Relaxed structures: GaAlTeSe

One point defect at a time was put into GaAlTeSe: Al vacancy (site 3 of 4); Se-on-Ga antisite (next to 1 Al and 3 Te); Te-on-Se antisite (site 1 of 4). The perfect cell has 48 atoms. Its lattice was held, and the atoms relaxed.

GaAlTeSe (P3m1), relaxed in r2SCAN+D3(BJ) (our DFT code):
{"group": "P3m1", "cell": {"a": 3.916, "c": 33.381}, "sites": [["Al", "1a", 0, 0, 0.4617], ["Al", "1b", "1/3", "2/3", 0.7118], ["Al", "1b", "1/3", "2/3", 0.7885], ["Al", "1c", "2/3", "1/3", 0.2122], ["Ga", "1a", 0, 0, 0.0375], ["Ga", "1a", 0, 0, 0.5361], ["Ga", "1a", 0, 0, 0.9648], ["Ga", "1c", "2/3", "1/3", 0.2862], ["Se", "1a", 0, 0, 0.1808], ["Se", "1b", "1/3", "2/3", 0.9324], ["Se", "1c", "2/3", "1/3", 0.4304], ["Se", "1c", "2/3", "1/3", 0.5689], ["Te", "1a", 0, 0, 0.3261], ["Te", "1a", 0, 0, 0.6718], ["Te", "1a", 0, 0, 0.8286], ["Te", "1b", "1/3", "2/3", 0.0772]]}

GaAlTeSe (P3m1), relaxed in rVV10 (our DFT code):
{"group": "P3m1", "cell": {"a": 3.998, "c": 33.203}, "sites": [["Al", "1a", 0, 0, 0.5387], ["Al", "1b", "1/3", "2/3", 0.2115], ["Al", "1b", "1/3", "2/3", 0.289], ["Al", "1c", "2/3", "1/3", 0.7886], ["Ga", "1a", 0, 0, 0.0362], ["Ga", "1a", 0, 0, 0.4629], ["Ga", "1a", 0, 0, 0.9616], ["Ga", "1c", "2/3", "1/3", 0.7132], ["Se", "1a", 0, 0, 0.8207], ["Se", "1b", "1/3", "2/3", 0.0697], ["Se", "1c", "2/3", "1/3", 0.429], ["Se", "1c", "2/3", "1/3", 0.5706], ["Te", "1a", 0, 0, 0.1708], ["Te", "1a", 0, 0, 0.3295], ["Te", "1a", 0, 0, 0.6722], ["Te", "1b", "1/3", "2/3", 0.9209]]}

GaAlTeSe (P3m1), relaxed in vdW-DF3-opt2 (Quantum ESPRESSO):
{"group": "P3m1", "cell": {"a": 3.938, "c": 33.216}, "sites": [["Al", "1a", 0, 0, 0.4612], ["Al", "1b", "1/3", "2/3", 0.7113], ["Al", "1b", "1/3", "2/3", 0.7889], ["Al", "1c", "2/3", "1/3", 0.2117], ["Ga", "1a", 0, 0, 0.0382], ["Ga", "1a", 0, 0, 0.5365], ["Ga", "1a", 0, 0, 0.9647], ["Ga", "1c", "2/3", "1/3", 0.2865], ["Se", "1a", 0, 0, 0.1796], ["Se", "1b", "1/3", "2/3", 0.9318], ["Se", "1c", "2/3", "1/3", 0.4293], ["Se", "1c", "2/3", "1/3", 0.5698], ["Te", "1a", 0, 0, 0.327], ["Te", "1a", 0, 0, 0.6705], ["Te", "1a", 0, 0, 0.8298], ["Te", "1b", "1/3", "2/3", 0.0785]]}

GaAlTeSe (P3m1), relaxed in HSE06+D3(BJ) (our DFT code):
{"group": "P3m1", "cell": {"a": 3.879, "c": 32.398}, "sites": [["Al", "1a", 0, 0, 0.4607], ["Al", "1b", "1/3", "2/3", 0.211], ["Al", "1c", "2/3", "1/3", 0.711], ["Al", "1c", "2/3", "1/3", 0.7893], ["Ga", "1a", 0, 0, 0.0386], ["Ga", "1a", 0, 0, 0.5371], ["Ga", "1a", 0, 0, 0.9638], ["Ga", "1b", "1/3", "2/3", 0.287], ["Se", "1a", 0, 0, 0.1785], ["Se", "1b", "1/3", "2/3", 0.4282], ["Se", "1b", "1/3", "2/3", 0.571], ["Se", "1c", "2/3", "1/3", 0.9304], ["Te", "1a", 0, 0, 0.3283], ["Te", "1a", 0, 0, 0.6698], ["Te", "1a", 0, 0, 0.8307], ["Te", "1c", "2/3", "1/3", 0.0797]]}

A neutral Al vacancy (site 3 of 4) in GaAlTeSe (P3m1), 48-atom cell, spin-polarized, relaxed in r2SCAN+D3(BJ) (our DFT code):
{"group": "P31m", "cell": {"a": 6.783, "c": 33.381}, "sites": [["Al", "1a", 0, 0, 0.7488], ["Al", "2b", "1/3", "2/3", 0.7109], ["Al", "2b", "1/3", "2/3", 0.7871], ["Al", "3c", 0, 0.3332, 0.4685], ["Al", "3c", 0, 0.6667, 0.2115], ["Ga", "3c", 0, 0.3333, 0.5431], ["Ga", "3c", 0, 0.334, 0.9562], ["Ga", "3c", 0, 0.3343, 0.0292], ["Ga", "3c", 0, 0.6667, 0.2858], ["Se", "1a", 0, 0, 0.9241], ["Se", "2b", "1/3", "2/3", 0.9235], ["Se", "3c", 0, 0.3333, 0.1799], ["Se", "3c", 0, 0.6663, 0.5761], ["Se", "3c", 0, 0.6666, 0.4369], ["Te", "1a", 0, 0, 0.0688], ["Te", "2b", "1/3", "2/3", 0.0692], ["Te", "3c", 0, 0.2932, 0.684], ["Te", "3c", 0, 0.2932, 0.814], ["Te", "3c", 0, 0.3333, 0.3259]]}

A neutral Al vacancy (site 3 of 4) in GaAlTeSe (P3m1), 48-atom cell, spin-polarized, relaxed in rVV10 (our DFT code):
{"group": "P31m", "cell": {"a": 6.925, "c": 33.203}, "sites": [["Al", "1a", 0, 0, 0.749], ["Al", "2b", "1/3", "2/3", 0.7101], ["Al", "2b", "1/3", "2/3", 0.7879], ["Al", "3c", 0, 0.3332, 0.4676], ["Al", "3c", 0, 0.6667, 0.2104], ["Ga", "3c", 0, 0.3333, 0.5438], ["Ga", "3c", 0, 0.3342, 0.9555], ["Ga", "3c", 0, 0.3344, 0.0305], ["Ga", "3c", 0, 0.6667, 0.2862], ["Se", "1a", 0, 0, 0.9223], ["Se", "2b", "1/3", "2/3", 0.9215], ["Se", "3c", 0, 0.3333, 0.178], ["Se", "3c", 0, 0.6662, 0.5779], ["Se", "3c", 0, 0.6665, 0.4353], ["Te", "1a", 0, 0, 0.0711], ["Te", "2b", "1/3", "2/3", 0.0716], ["Te", "3c", 0, 0.2947, 0.6824], ["Te", "3c", 0, 0.2947, 0.8157], ["Te", "3c", 0, 0.3333, 0.3274]]}

A neutral Se-on-Ga antisite (next to 1 Al and 3 Te) in GaAlTeSe (P3m1), 48-atom cell, spin-polarized, relaxed in r2SCAN+D3(BJ) (our DFT code):
48
Lattice="0 6.7834 0 -5.8746 -3.3917 0 0 0 33.3811" pbc="T T T"
Ga -5.803 -3.331 1.231
Ga -3.849 0.062 1.226
Ga -1.888 3.456 1.226
Te -1.889 1.195 2.544
Te -3.846 -2.196 2.552
Te -5.804 1.19 2.555
Se -5.802 -3.279 5.895
Se -3.713 0.188 5.976
Se -1.905 3.529 5.98
Al -5.702 -0.953 6.768
Al -1.81 -1.03 7.102
Al -3.892 2.436 7.086
Se -5.778 -1.327 9.067
Ga -4.151 2.368 9.563
Ga -1.837 5.499 9.589
Te -4.034 -0.128 10.526
Te -2.223 3.304 11.015
Te -0.129 6.398 11.315
Se -2.063 -1.186 14.45
Se -0.085 2.21 14.429
Se -3.994 2.195 14.454
Al -4.014 -0.061 15.5
Al -0.09 -0.052 15.472
Al -2.039 3.332 15.486
Ga -4.004 -0.052 17.977
Ga -2.037 3.342 17.967
Ga -0.083 6.734 17.958
Se -4 2.215 19.058
Se -0.086 2.205 19.066
Se -2.037 5.604 19.06
Te -3.931 -0.003 22.458
Te -0.015 -0.004 22.46
Te -1.973 3.388 22.459
Al -3.93 -2.263 23.793
Al -1.973 1.128 23.792
Al -0.014 4.519 23.793
Al -3.923 -2.257 26.349
Al -1.966 1.134 26.349
Al -0.007 4.525 26.349
Te -3.923 0.003 27.689
Te -0.007 0.004 27.687
Te -1.965 3.395 27.688
Se -3.854 -2.206 31.106
Se -5.811 1.187 31.105
Se -1.893 1.186 31.111
Ga -5.809 -3.338 32.187
Ga -3.854 0.056 32.183
Ga -1.894 3.451 32.184

A neutral Te-on-Se antisite (site 1 of 4) in GaAlTeSe (P3m1), 48-atom cell, relaxed in r2SCAN+D3(BJ) (our DFT code):
{"group": "P31m", "cell": {"a": 6.783, "c": 33.381}, "sites": [["Al", "1a", 0, 0, 0.7104], ["Al", "1a", 0, 0, 0.7871], ["Al", "2b", "1/3", "2/3", 0.7101], ["Al", "2b", "1/3", "2/3", 0.7866], ["Al", "3c", 0, 0.3333, 0.4613], ["Al", "3c", 0, 0.6666, 0.213], ["Ga", "3c", 0, 0.3333, 0.5356], ["Ga", "3c", 0, 0.3391, 0.0394], ["Ga", "3c", 0, 0.3471, 0.9668], ["Ga", "3c", 0, 0.6666, 0.2869], ["Se", "2b", "1/3", "2/3", 0.9334], ["Se", "3c", 0, 0.3331, 0.1817], ["Se", "3c", 0, 0.6667, 0.5684], ["Se", "3c", 0, 0.6667, 0.43], ["Te", "1a", 0, 0, 0.0771], ["Te", "1a", 0, 0, 0.9293], ["Te", "2b", "1/3", "2/3", 0.08], ["Te", "3c", 0, 0.3328, 0.6702], ["Te", "3c", 0, 0.3333, 0.3268], ["Te", "3c", 0, 0.3345, 0.8269]]}

A neutral Te-on-Se antisite (site 1 of 4) in GaAlTeSe (P3m1), 48-atom cell, relaxed in rVV10 (our DFT code):
{"group": "P31m", "cell": {"a": 6.925, "c": 33.203}, "sites": [["Al", "1a", 0, 0, 0.7097], ["Al", "1a", 0, 0, 0.7872], ["Al", "2b", "1/3", "2/3", 0.7093], ["Al", "2b", "1/3", "2/3", 0.7867], ["Al", "3c", 0, 0.3333, 0.4609], ["Al", "3c", 0, 0.6666, 0.2122], ["Ga", "3c", 0, 0.3333, 0.5366], ["Ga", "3c", 0, 0.339, 0.0402], ["Ga", "3c", 0, 0.3467, 0.9658], ["Ga", "3c", 0, 0.6666, 0.2876], ["Se", "2b", "1/3", "2/3", 0.9312], ["Se", "3c", 0, 0.3331, 0.1802], ["Se", "3c", 0, 0.6666, 0.5705], ["Se", "3c", 0, 0.6667, 0.4291], ["Te", "1a", 0, 0, 0.0789], ["Te", "1a", 0, 0, 0.9272], ["Te", "2b", "1/3", "2/3", 0.0818], ["Te", "3c", 0, 0.3328, 0.6689], ["Te", "3c", 0, 0.3333, 0.3285], ["Te", "3c", 0, 0.3347, 0.8275]]}

A neutral Te-on-Se antisite (site 1 of 4) in GaAlTeSe (P3m1), 48-atom cell, relaxed in vdW-DF3-opt2 (Quantum ESPRESSO):
{"group": "P31m", "cell": {"a": 6.82, "c": 33.216}, "sites": [["Al", "1a", 0, 0, 0.7098], ["Al", "1a", 0, 0, 0.7875], ["Al", "2b", "1/3", "2/3", 0.7095], ["Al", "2b", "1/3", "2/3", 0.787], ["Al", "3c", 0, 0.3333, 0.4608], ["Al", "3c", 0, 0.6666, 0.2125], ["Ga", "3c", 0, 0.3333, 0.536], ["Ga", "3c", 0, 0.3391, 0.0399], ["Ga", "3c", 0, 0.3469, 0.9666], ["Ga", "3c", 0, 0.6666, 0.2873], ["Se", "2b", "1/3", "2/3", 0.9327], ["Se", "3c", 0, 0.3331, 0.1805], ["Se", "3c", 0, 0.6666, 0.5693], ["Se", "3c", 0, 0.6667, 0.429], ["Te", "1a", 0, 0, 0.0783], ["Te", "1a", 0, 0, 0.9285], ["Te", "2b", "1/3", "2/3", 0.0812], ["Te", "3c", 0, 0.3328, 0.6689], ["Te", "3c", 0, 0.3333, 0.3278], ["Te", "3c", 0, 0.3346, 0.8281]]}

A neutral Te-on-Se antisite (site 1 of 4) in GaAlTeSe (P3m1), 48-atom cell, relaxed in HSE06+D3(BJ) (our DFT code):
{"group": "P31m", "cell": {"a": 6.718, "c": 32.398}, "sites": [["Al", "1a", 0, 0, 0.71], ["Al", "1a", 0, 0, 0.7883], ["Al", "2b", "1/3", "2/3", 0.7094], ["Al", "2b", "1/3", "2/3", 0.7875], ["Al", "3c", 0, 0.3333, 0.4604], ["Al", "3c", 0, 0.6665, 0.2117], ["Ga", "3c", 0, 0.3333, 0.5367], ["Ga", "3c", 0, 0.34, 0.0402], ["Ga", "3c", 0, 0.3483, 0.9656], ["Ga", "3c", 0, 0.6666, 0.2876], ["Se", "2b", "1/3", "2/3", 0.9308], ["Se", "3c", 0, 0.333, 0.1793], ["Se", "3c", 0, 0.6667, 0.5706], ["Se", "3c", 0, 0.6667, 0.428], ["Te", "1a", 0, 0, 0.079], ["Te", "1a", 0, 0, 0.9275], ["Te", "2b", "1/3", "2/3", 0.0824], ["Te", "3c", 0, 0.3326, 0.6684], ["Te", "3c", 0, 0.3333, 0.3288], ["Te", "3c", 0, 0.335, 0.8291]]}
